Relaxed structures: W2VReS8

One point defect at a time was put into W2VReS8: Re-on-S antisite (site 4 of 4); H interstitial. The perfect cell has 24 atoms. Its lattice was held, and the atoms relaxed.

W2VReS8 (Imm2), relaxed in r2SCAN+rVV10:
{"group": "Imm2", "cell": {"a": 3.143, "b": 24.833, "c": 5.453}, "sites": [["Re", "2a", 0, 0, 0.6652], ["S", "4d", 0, 0.0606, 0.3299], ["S", "4d", 0, 0.1867, 0.6666], ["S", "4d", 0, 0.3133, 0.6664], ["S", "4d", 0, 0.4392, 0.3381], ["V", "2b", 0, 0.5, 0.6664], ["W", "4d", 0, 0.25, 0.3332]]}

A neutral Re-on-S antisite (site 4 of 4) in W2VReS8 (Imm2), 24-atom cell, spin-polarized, relaxed in r2SCAN+rVV10:
24
Lattice="-6.2857 0 0 3.1429 0 5.4534 1.5714 12.4163 2.7267" pbc="T T T"
Re -1.573 0.038 0.873
Re -4.718 0.059 0.88
S -3.12 1.555 1.83
S -0.027 1.556 1.831
W -3.137 6.14 1.847
W 0 6.14 1.847
V -3.163 0.014 3.598
V 0.015 0.016 3.6
S -3.121 4.568 3.673
S -0.016 4.568 3.673
S -3.146 7.718 3.664
S 0.009 7.718 3.664
Re -1.578 1.882 4.418
S 1.57 1.546 4.511
S -1.575 10.933 4.527
S 1.57 10.934 4.529
W 1.574 6.135 4.577
W -1.569 6.161 4.578
S -1.569 4.572 6.381
S 1.574 4.568 6.392
S -1.568 7.722 6.4
S 1.574 7.716 6.389
S 3.14 10.92 7.243
S -0.002 10.985 7.233

A neutral Re-on-S antisite (site 4 of 4) in W2VReS8 (Imm2), 24-atom cell, spin-polarized, relaxed in rVV10:
24
Lattice="-6.3747 0 0 3.1874 0 5.5291 1.5937 12.4056 2.7646" pbc="T T T"
Re -4.785 0.047 0.877
Re -1.597 0.021 0.883
S -3.163 1.562 1.855
S -0.031 1.563 1.856
W -3.18 6.154 1.876
W 0.001 6.155 1.876
V 0.009 -0.001 3.652
S -3.163 4.559 3.728
S -0.015 4.559 3.727
S -3.189 7.754 3.718
S 0.01 7.754 3.718
Re -1.604 1.855 4.467
S 1.592 1.548 4.572
W 1.598 6.148 4.644
W -1.589 6.176 4.645
S -1.6 10.885 4.587
S 1.593 10.886 4.59
V -1.611 12.402 6.415
S -1.59 4.563 6.474
S 1.598 4.56 6.484
S -1.589 7.758 6.492
S 1.597 7.752 6.481
S -0.004 10.927 7.329
S 3.183 10.873 7.34

A neutral H interstitial in W2VReS8 (Imm2), 24-atom cell, relaxed in r2SCAN+rVV10:
25
Lattice="-6.2857 0 0 3.1429 0 5.4534 1.5714 12.4163 2.7267" pbc="T T T"
Re -1.417 0.002 0.949
Re -4.775 0.002 1.029
S -3.083 1.491 1.828
W -3.079 6.166 1.844
W 0.065 6.17 1.848
S 0.041 1.591 1.92
V -3.124 0.004 3.638
S -3.078 4.598 3.663
S 0.065 4.598 3.664
S -3.078 7.739 3.663
S 0.064 7.746 3.662
S -1.502 1.453 4.571
S 1.643 1.508 4.556
W -1.504 6.172 4.57
W 1.633 6.172 4.57
S 1.608 10.82 4.637
S -1.509 10.93 4.553
V 1.7 12.413 6.336
S -1.508 4.598 6.387
S 1.637 4.598 6.388
S -1.508 7.741 6.388
S 1.638 7.739 6.39
S 3.22 10.909 7.287
S 0.075 11.065 7.298
H 0.061 9.712 7.43

A neutral H interstitial in W2VReS8 (Imm2), 24-atom cell, relaxed in rVV10:
25
Lattice="-6.3747 0 0 3.1874 0 5.5291 1.5937 12.4056 2.7646" pbc="T T T"
Re -4.842 0.005 1.048
Re -1.439 0.003 0.962
S -3.127 1.516 1.857
S 0.04 1.616 1.949
W -3.121 6.16 1.868
W 0.067 6.165 1.873
V -3.17 0.005 3.688
S -3.121 4.571 3.713
S 0.066 4.571 3.714
S -3.121 7.756 3.713
S 0.066 7.764 3.711
S -1.524 1.473 4.635
S 1.666 1.53 4.618
W -1.524 6.167 4.632
W 1.657 6.168 4.632
S -1.531 10.898 4.62
S 1.631 10.786 4.703
V 1.726 12.403 6.425
S -1.528 4.57 6.475
S 1.661 4.571 6.475
S -1.529 7.758 6.475
S 1.662 7.756 6.477
S 3.266 10.878 7.386
S 0.075 11.041 7.398
H 0.058 9.677 7.539
